Relaxed structures: YPdAs

In YPdAs, one As atom in 8 was replaced by P or Sb. All runs used one cell of 24 atoms, in which the atoms and the lattice relaxed.

YPdAs (P4/nmm), relaxed in r2SCAN (our DFT code):
{"group": "P4/nmm", "origin": 2, "cell": {"a": 4.125, "c": 6.949}, "sites": [["As", "2c", 0.25, 0.25, 0.734], ["Pd", "2a", 0.25, 0.75, 0], ["Y", "2c", 0.25, 0.25, 0.3135]]}

YPdAs (P4/nmm), relaxed in PBEsol (our DFT code):
{"group": "P4/nmm", "origin": 2, "cell": {"a": 4.074, "c": 6.878}, "sites": [["As", "2c", 0.25, 0.25, 0.7394], ["Pd", "2a", 0.25, 0.75, 0], ["Y", "2c", 0.25, 0.25, 0.3181]]}

YPdAs (P4/nmm), relaxed in SOGGA (VASP):
{"group": "P4/nmm", "origin": 2, "cell": {"a": 4.055, "c": 6.862}, "sites": [["As", "2c", 0.25, 0.25, 0.7421], ["Pd", "2a", 0.25, 0.75, 0], ["Y", "2c", 0.25, 0.25, 0.32]]}

YPdAs (P4/nmm), relaxed in r2SCAN+SOC (our DFT code):
{"group": "P4/nmm", "origin": 2, "cell": {"a": 4.125, "c": 6.95}, "sites": [["As", "2c", 0.25, 0.25, 0.7342], ["Pd", "2a", 0.25, 0.75, 0], ["Y", "2c", 0.25, 0.25, 0.3135]]}

YPdAs (P4/nmm), relaxed in HSE06 (our DFT code):
{"group": "P4/nmm", "origin": 2, "cell": {"a": 4.129, "c": 6.91}, "sites": [["As", "2c", 0.25, 0.25, 0.7358], ["Pd", "2a", 0.25, 0.75, 0], ["Y", "2c", 0.25, 0.25, 0.3134]]}

P substituting for As in YPdAs (P4/nmm), 1 in 8, relaxed in r2SCAN (our DFT code):
{"group": "I4mm", "cell": {"a": 8.225, "c": 13.878}, "sites": [["As", "2a", 0, 0, 0.8671], ["As", "4b", 0, 0.5, 0.3671], ["As", "8c", 0.2497, 0.2497, 0.133], ["P", "2a", 0, 0, 0.3687], ["Pd", "8d", 0, 0.2466, 0.4986], ["Pd", "8d", 0, 0.2503, 0], ["Y", "2a", 0, 0, 0.1602], ["Y", "2a", 0, 0, 0.6578], ["Y", "4b", 0, 0.5, 0.1565], ["Y", "8c", 0.2477, 0.2477, 0.3432]]}

P substituting for As in YPdAs (P4/nmm), 1 in 8, relaxed in PBEsol (our DFT code):
{"group": "I4mm", "cell": {"a": 8.121, "c": 13.732}, "sites": [["As", "2a", 0, 0, 0.8697], ["As", "4b", 0, 0.5, 0.3697], ["As", "8c", 0.2497, 0.2497, 0.1303], ["P", "2a", 0, 0, 0.3723], ["Pd", "8d", 0, 0.2468, 0.4986], ["Pd", "8d", 0, 0.2502, 0.9999], ["Y", "2a", 0, 0, 0.1627], ["Y", "2a", 0, 0, 0.6599], ["Y", "4b", 0, 0.5, 0.1588], ["Y", "8c", 0.2476, 0.2476, 0.3408]]}

P substituting for As in YPdAs (P4/nmm), 1 in 8, relaxed in SOGGA (VASP):
{"group": "I4mm", "cell": {"a": 8.086, "c": 13.696}, "sites": [["As", "2a", 0, 0, 0.8709], ["As", "4b", 0, 0.5, 0.371], ["As", "8c", 0.2497, 0.2497, 0.1289], ["P", "2a", 0, 0, 0.3745], ["Pd", "8d", 0, 0.2468, 0.4984], ["Pd", "8d", 0, 0.2502, 0.9999], ["Y", "2a", 0, 0, 0.1638], ["Y", "2a", 0, 0, 0.6606], ["Y", "4b", 0, 0.5, 0.1598], ["Y", "8c", 0.2476, 0.2476, 0.3399]]}

P substituting for As in YPdAs (P4/nmm), 1 in 8, relaxed in r2SCAN+SOC (our DFT code):
{"group": "I4mm", "cell": {"a": 8.224, "c": 13.874}, "sites": [["As", "2a", 0, 0, 0.8673], ["As", "4b", 0, 0.5, 0.3672], ["As", "8c", 0.2497, 0.2497, 0.1329], ["P", "2a", 0, 0, 0.369], ["Pd", "8d", 0, 0.2466, 0.4986], ["Pd", "8d", 0, 0.2503, 0], ["Y", "2a", 0, 0, 0.1603], ["Y", "2a", 0, 0, 0.6577], ["Y", "4b", 0, 0.5, 0.1565], ["Y", "8c", 0.2477, 0.2477, 0.3431]]}

P substituting for As in YPdAs (P4/nmm), 1 in 8, relaxed in HSE06 (our DFT code):
{"group": "I4mm", "cell": {"a": 8.231, "c": 13.796}, "sites": [["As", "2a", 0, 0, 0.8681], ["As", "4b", 0, 0.5, 0.368], ["As", "8c", 0.2498, 0.2498, 0.1321], ["P", "2a", 0, 0, 0.3692], ["Pd", "8d", 0, 0.2467, 0.4987], ["Pd", "8d", 0, 0.2503, 0.9999], ["Y", "2a", 0, 0, 0.1601], ["Y", "2a", 0, 0, 0.6579], ["Y", "4b", 0, 0.5, 0.1564], ["Y", "8c", 0.2476, 0.2476, 0.3432]]}

Sb substituting for As in YPdAs (P4/nmm), 1 in 8, relaxed in r2SCAN (our DFT code):
{"group": "I4mm", "cell": {"a": 8.323, "c": 13.926}, "sites": [["As", "2a", 0, 0, 0.866], ["As", "4b", 0, 0.5, 0.3663], ["As", "8c", 0.2498, 0.2498, 0.6327], ["Pd", "8d", 0, 0.2489, 0.0011], ["Pd", "8d", 0, 0.2577, 0.5004], ["Sb", "2a", 0, 0, 0.3732], ["Y", "2a", 0, 0, 0.153], ["Y", "2a", 0, 0, 0.6522], ["Y", "4b", 0, 0.5, 0.1573], ["Y", "8c", 0.2438, 0.2438, 0.8429]]}

Sb substituting for As in YPdAs (P4/nmm), 1 in 8, relaxed in PBEsol (our DFT code):
{"group": "I4mm", "cell": {"a": 8.216, "c": 13.788}, "sites": [["As", "2a", 0, 0, 0.8695], ["As", "4b", 0, 0.5, 0.3694], ["As", "8c", 0.2498, 0.2498, 0.6298], ["Pd", "8d", 0, 0.2492, 0.0007], ["Pd", "8d", 0, 0.2569, 0.501], ["Sb", "2a", 0, 0, 0.3736], ["Y", "2a", 0, 0, 0.1546], ["Y", "2a", 0, 0, 0.6558], ["Y", "4b", 0, 0.5, 0.1597], ["Y", "8c", 0.244, 0.244, 0.8405]]}

Sb substituting for As in YPdAs (P4/nmm), 1 in 8, relaxed in SOGGA (VASP):
{"group": "I4mm", "cell": {"a": 8.177, "c": 13.759}, "sites": [["As", "2a", 0, 0, 0.8712], ["As", "4b", 0, 0.5, 0.3709], ["As", "8c", 0.2499, 0.2499, 0.6284], ["Pd", "8d", 0, 0.2494, 0.0006], ["Pd", "8d", 0, 0.2563, 0.5012], ["Sb", "2a", 0, 0, 0.3742], ["Y", "2a", 0, 0, 0.1554], ["Y", "2a", 0, 0, 0.6573], ["Y", "4b", 0, 0.5, 0.1606], ["Y", "8c", 0.2441, 0.2441, 0.8396]]}

Sb substituting for As in YPdAs (P4/nmm), 1 in 8, relaxed in r2SCAN+SOC (our DFT code):
{"group": "I4mm", "cell": {"a": 8.321, "c": 13.924}, "sites": [["As", "2a", 0, 0, 0.8661], ["As", "4b", 0, 0.5, 0.3664], ["As", "8c", 0.2498, 0.2498, 0.6326], ["Pd", "8d", 0, 0.2489, 0.001], ["Pd", "8d", 0, 0.2576, 0.5005], ["Sb", "2a", 0, 0, 0.3731], ["Y", "2a", 0, 0, 0.153], ["Y", "2a", 0, 0, 0.6524], ["Y", "4b", 0, 0.5, 0.1574], ["Y", "8c", 0.2439, 0.2439, 0.8428]]}

Sb substituting for As in YPdAs (P4/nmm), 1 in 8, relaxed in HSE06 (our DFT code):
{"group": "I4mm", "cell": {"a": 8.329, "c": 13.844}, "sites": [["As", "2a", 0, 0, 0.8673], ["As", "4b", 0, 0.5, 0.3673], ["As", "8c", 0.2498, 0.2498, 0.6317], ["Pd", "8d", 0, 0.2491, 0.0009], ["Pd", "8d", 0, 0.2571, 0.5007], ["Sb", "2a", 0, 0, 0.3733], ["Y", "2a", 0, 0, 0.1527], ["Y", "2a", 0, 0, 0.6525], ["Y", "4b", 0, 0.5, 0.1573], ["Y", "8c", 0.2442, 0.2442, 0.8429]]}
